Computed properties of Mo4Pt3Rh (Cmm2)

This crystal was built from Mo4Pt3Ag (Cmm2; itself made from MoPt by substitution) by replacing Ag by Rh.

The geometry is from r2SCAN (our DFT code, 500 eV cutoff) under symmetry constraints. Values from PBEsol (our DFT code) follow a separate relaxation.

Computing times, on virtual CPUs of a shared AMD EPYC server
Method | k-points | One run
r2SCAN (our DFT code) | 8×8×8 | 2.3 min on 1 CPU
PBEsol (our DFT code) | 8×8×8 | 79 s on 1 CPU
OFR2 (VASP) | 8×8×8 | not given
r2SCAN+rVV10 (VASP) | 8×8×8 | not given
HSE06 (our DFT code) | 7×7×7 | 1.9 min on 8 CPUs
One run is the wall time to compute the 8-atom cell from scratch, at fixed geometry with those k-points, plus any analysis of its bands, orbitals and charges, which differs between methods.

The resistivity is only the part that phonons cause in a perfect, ordered crystal, by the Boltzmann equation with harmonic phonons and no thermal expansion. In tests, half of 74 compounds measured 1.1 to 2 times r2SCAN's value, or 1.2 to 2.1 times PBEsol's, in part from their defects. A quarter measured more, carbides often several times as much, and a few about a third less than was computed. Spin-orbit coupling is left out, and can matter with Pt: in tests with Ta, W, Re, Ir and Pt, leaving it out put the resistivity 4 to 36% low. The mean over directions is the inverse of the mean conductivity, and is near a polycrystal's value.

data_Mo4Pt3Rh
_symmetry_space_group_name_H-M 'Cmm2'
_symmetry_Int_Tables_number 35
_cell_length_a 5.459
_cell_length_b 8.905
_cell_length_c 4.919
_cell_angle_alpha 90
_cell_angle_beta 90
_cell_angle_gamma 90
loop_
_atom_site_label
_atom_site_fract_x
_atom_site_fract_y
_atom_site_fract_z
Mo1 0.2542 0 0.1639
Mo2 0.25 0.25 0.8347
Rh1 0 0.5 0.6667
Pt1 0 0 0.6663
Pt2 0 0.2498 0.3349

Property | r2SCAN | PBEsol
Formation energy (eV/atom) | −0.333 | −0.347
Volume per atom (Å³) | 14.95 | 14.70
Resistivity from phonons at 300 K (mean over directions), in μΩ cm | 13.7 | 13.5
Bulk modulus (GPa) | n/a | 305

It has no band gap in r2SCAN, and the states at the Fermi level are mainly Mo d and Pt d. It has none in HSE06 either.

At 0 K, r2SCAN finds no imaginary vibration in a supercell of 64 atoms.